Relaxed structures: ZnSiP2

A uniaxial stress strained ZnSiP2 along [100]. Positive strain is tensile. The atoms and the rest of the lattice relaxed, so that the only stress is the imposed one.

ZnSiP2 (Pna21), -1.5% uniaxial strain along [100], relaxed in HSE06 (VASP):
{"group": "Pna2_1", "cell": {"a": 6.37, "b": 7.634, "c": 6.219}, "sites": [["P", "4a", 0.0674, 0.6168, 0.3636], ["P", "4a", 0.0925, 0.1334, 0.3853], ["Si", "4a", 0.0748, 0.6259, 0.0002], ["Zn", "4a", 0.0878, 0.124, 0.0031]]}

ZnSiP2 (Pna21), -1.5% uniaxial strain along [100], relaxed in PBEsol (VASP):
{"group": "Pna2_1", "cell": {"a": 6.341, "b": 7.58, "c": 6.19}, "sites": [["P", "4a", 0.0695, 0.6196, 0.366], ["P", "4a", 0.09, 0.1306, 0.3825], ["Si", "4a", 0.0759, 0.6259, 0.0002], ["Zn", "4a", 0.0881, 0.1239, 0.0035]]}

ZnSiP2 (Pna21), -1.5% uniaxial strain along [100], relaxed in r2SCAN (VASP):
{"group": "Pna2_1", "cell": {"a": 6.354, "b": 7.603, "c": 6.206}, "sites": [["P", "4a", 0.0692, 0.618, 0.3649], ["P", "4a", 0.0911, 0.1319, 0.3837], ["Si", "4a", 0.0756, 0.6258, 0.0002], ["Zn", "4a", 0.0873, 0.1245, 0.0034]]}

ZnSiP2 (Pna21), -0.75% uniaxial strain along [100], relaxed in HSE06 (VASP):
{"group": "Pna2_1", "cell": {"a": 6.418, "b": 7.615, "c": 6.214}, "sites": [["P", "4a", 0.0685, 0.6169, 0.3641], ["P", "4a", 0.0941, 0.1334, 0.3854], ["Si", "4a", 0.0746, 0.6261, 0.0001], ["Zn", "4a", 0.0879, 0.1237, 0.0027]]}

ZnSiP2 (Pna21), -0.75% uniaxial strain along [100], relaxed in PBEsol (VASP):
{"group": "Pna2_1", "cell": {"a": 6.389, "b": 7.56, "c": 6.185}, "sites": [["P", "4a", 0.0706, 0.6197, 0.3664], ["P", "4a", 0.0916, 0.1305, 0.3826], ["Si", "4a", 0.0757, 0.6261, 0], ["Zn", "4a", 0.0883, 0.1238, 0.0031]]}

ZnSiP2 (Pna21), -0.75% uniaxial strain along [100], relaxed in r2SCAN (VASP):
{"group": "Pna2_1", "cell": {"a": 6.403, "b": 7.584, "c": 6.2}, "sites": [["P", "4a", 0.0692, 0.6183, 0.3651], ["P", "4a", 0.0922, 0.1318, 0.3839], ["Si", "4a", 0.0758, 0.6261, 0], ["Zn", "4a", 0.089, 0.1242, 0.0031]]}

ZnSiP2 (Pna21), +0.75% uniaxial strain along [100], relaxed in HSE06 (VASP):
{"group": "Pna2_1", "cell": {"a": 6.515, "b": 7.579, "c": 6.202}, "sites": [["P", "4a", 0.0704, 0.6171, 0.3648], ["P", "4a", 0.097, 0.1333, 0.3857], ["Si", "4a", 0.0741, 0.6265, 0.9999], ["Zn", "4a", 0.0882, 0.1234, 0.0018]]}

ZnSiP2 (Pna21), +0.75% uniaxial strain along [100], relaxed in PBEsol (VASP):
{"group": "Pna2_1", "cell": {"a": 6.486, "b": 7.522, "c": 6.172}, "sites": [["P", "4a", 0.0727, 0.6198, 0.3672], ["P", "4a", 0.0946, 0.1304, 0.383], ["Si", "4a", 0.0752, 0.6265, 0.9998], ["Zn", "4a", 0.0885, 0.1235, 0.0023]]}

ZnSiP2 (Pna21), +0.75% uniaxial strain along [100], relaxed in r2SCAN (VASP):
{"group": "Pna2_1", "cell": {"a": 6.5, "b": 7.549, "c": 6.189}, "sites": [["P", "4a", 0.0721, 0.6183, 0.366], ["P", "4a", 0.0955, 0.1318, 0.3841], ["Si", "4a", 0.0749, 0.6264, 0.9999], ["Zn", "4a", 0.0878, 0.1239, 0.0022]]}

ZnSiP2 (Pna21), +1.5% uniaxial strain along [100], relaxed in HSE06 (VASP):
{"group": "Pna2_1", "cell": {"a": 6.564, "b": 7.562, "c": 6.196}, "sites": [["P", "4a", 0.0713, 0.6172, 0.3652], ["P", "4a", 0.0984, 0.1332, 0.3858], ["Si", "4a", 0.0738, 0.6267, 0.9997], ["Zn", "4a", 0.0883, 0.1233, 0.0014]]}

ZnSiP2 (Pna21), +1.5% uniaxial strain along [100], relaxed in PBEsol (VASP):
{"group": "Pna2_1", "cell": {"a": 6.534, "b": 7.505, "c": 6.166}, "sites": [["P", "4a", 0.0737, 0.6199, 0.3676], ["P", "4a", 0.096, 0.1303, 0.3831], ["Si", "4a", 0.075, 0.6267, 0.9996], ["Zn", "4a", 0.0886, 0.1234, 0.0019]]}

ZnSiP2 (Pna21), +1.5% uniaxial strain along [100], relaxed in r2SCAN (VASP):
{"group": "Pna2_1", "cell": {"a": 6.548, "b": 7.532, "c": 6.184}, "sites": [["P", "4a", 0.0724, 0.6184, 0.3662], ["P", "4a", 0.0966, 0.1316, 0.3844], ["Si", "4a", 0.0749, 0.6267, 0.9997], ["Zn", "4a", 0.0888, 0.1239, 0.002]]}

ZnSiP2 (Pna21), +1.5% uniaxial strain along [100], other dimensions held, relaxed in HSE06 (VASP):
{"group": "Pna2_1", "cell": {"a": 6.564, "b": 7.597, "c": 6.208}, "sites": [["P", "4a", 0.0707, 0.6169, 0.3651], ["P", "4a", 0.0979, 0.1334, 0.386], ["Si", "4a", 0.0739, 0.6266, 0.9997], ["Zn", "4a", 0.0883, 0.1233, 0.0014]]}

ZnSiP2 (Pna21), +1.5% uniaxial strain along [100], other dimensions held, relaxed in PBEsol (VASP):
{"group": "Pna2_1", "cell": {"a": 6.534, "b": 7.54, "c": 6.179}, "sites": [["P", "4a", 0.0731, 0.6196, 0.3675], ["P", "4a", 0.0954, 0.1305, 0.3833], ["Si", "4a", 0.075, 0.6266, 0.9996], ["Zn", "4a", 0.0886, 0.1235, 0.0018]]}

ZnSiP2 (Pna21), +1.5% uniaxial strain along [100], other dimensions held, relaxed in r2SCAN (VASP):
{"group": "Pna2_1", "cell": {"a": 6.548, "b": 7.566, "c": 6.195}, "sites": [["P", "4a", 0.0718, 0.6181, 0.3661], ["P", "4a", 0.0961, 0.1318, 0.3845], ["Si", "4a", 0.075, 0.6266, 0.9996], ["Zn", "4a", 0.0889, 0.124, 0.002]]}
